Orthorhombic Pr2Co3Ga9 from first principles

The starting structure is that of Eu2Ir3Ga9 (Cmcm), with Eu replaced by Pr, and Ir replaced by Co.

VASP relaxed the atoms and the lattice in PBE, with PBE PAW potentials (Co, Ga_d, Pr_3), a 520 eV cutoff, Gaussian smearing of 0.1 eV and 4×4×3 k-points along the computed cell's own vectors. The spins are collinear and spin–orbit coupling is left out, so no moment has an orbital part. An atom's moment is the part within a sphere round it, so the atoms' moments needn't add up to the cell's.

Computing times, on virtual CPUs of a shared Intel Xeon server
Method | k-points | Work | Runs | Total CPU time
PBE (VASP) | 4×4×3 | 1 cell of 28 atoms, relaxed | 4 | 5.8 h
A total includes any relaxation, mostly from another method's geometry, and further runs for band edges, spin states, other properties or references, whose cells and meshes can differ.

The 4f electrons of Pr are frozen in the core, as in Pr³⁺, so no computed moment includes theirs. By Hund's rules the free ion has 3.2 μB, from spin and orbit together, and a crystal's field can lower that. The PBE formation energy is against the pure elements, each relaxed by the same method, and has no fitted corrections. In a test on known compounds, such values lay typically 0.05 eV per atom from measured enthalpies, and over 0.18 in one case of ten. It doesn't show whether the crystal is stable against other compounds.

The crystal is orthorhombic, Cmcm (No. 63), with a = 12.906 Å, b = 7.508 Å, c = 9.641 Å. These and the sites are of the conventional cell, and the computed one has 28 atoms.

Element | Site | Position | Spin moment in PBE, without the 4f electrons of Pr (μB)
Co | 4a | 0, 0, 0 | 0.00
Co | 8e | 0.3301, 0, 0 | 0.00
Ga | 8f | 0, 0.6645, 0.0524 | 0.00
Ga | 16h | 0.1655, 0.1687, 0.0693 | 0.00
Ga | 4c | 0, 0.1255, 1/4 | 0.00
Ga | 8g | 0.1047, 0.4416, 1/4 | 0.00
Pr | 8g | 0.3356, 0.3328, 1/4 | 0.00

Net spin moment of the 28-atom cell, without the 4f electrons of Pr: PBE gives 0.00 μB
Formation energy: PBE gives −0.453 eV/atom
Volume: PBE gives 16.68 Å³ per atom

In PBE the state given has no atom with a moment of 0.1 μB or more, and no gap or one of under 0.1 eV. Its spins started with sizes of 2.5 μB on Co. The crystal was first relaxed from a start with parallel spins, and two other patterns of signs were then tried at that geometry. Both ended with much the same moments as the first. An order that wasn't tried may lie lower. The relaxation kept the symmetry of the atoms and their starting spins. Any distortions of under 0.02 Å were then averaged out.